Crystal record: BaZrAl4Ge4 (P2/m)

The starting structure is that of LaAl2Ge2 (P-3m1), with La replaced by equal parts of Ba and Zr in one ordered arrangement.

Method
We optimised the atoms and lattice with plane-wave PBE in GPAW, keeping the symmetry. For comparison we relaxed it with the machine-learned potential SevenNet-l3i5.

Computing times, on virtual CPUs of a shared server
Method | k-points | One run
PBE (GPAW) | 5×8×5 | 2.2 min on 4 CPUs
r2SCAN+rVV10 (VASP) | 5×8×5 | not given
SevenNet-l3i5 | n/a | under 1 s on 1 CPU
One run is the wall time to compute the 10-atom cell from scratch, at fixed geometry with those k-points, plus any analysis of its bands, orbitals and charges, which differs between methods.

The density of states is a broadened average over interpolated bands, and can be 20% or more from the value at the Fermi level itself.

Structure
data_BaZrAl4Ge4
_symmetry_space_group_name_H-M 'P2/m'
_symmetry_Int_Tables_number 10
_cell_length_a 7.021
_cell_length_b 4.267
_cell_length_c 7.395
_cell_angle_alpha 90
_cell_angle_beta 90.63
_cell_angle_gamma 90
loop_
_atom_site_label
_atom_site_fract_x
_atom_site_fract_y
_atom_site_fract_z
Al1 0.6567 0.5 0.1782
Al2 0.3894 0 0.3361
Ge1 0.285 0.5 0.1821
Ge2 0.2352 0 0.6424
Zr1 0 0.5 0.5
Ba1 0 0 0

Stability
At 0 K, SevenNet-l3i5 finds no imaginary vibration in a supercell of 20 atoms.

Properties
Property | Method and value
Formation energy (eV/atom) | PBE gives −0.223, SevenNet-l3i5 gives −0.268
Bulk modulus (GPa) | SevenNet-l3i5 gives 66
Density of states within 0.4 eV of E_F (states/eV per atom) | PBE gives 0.39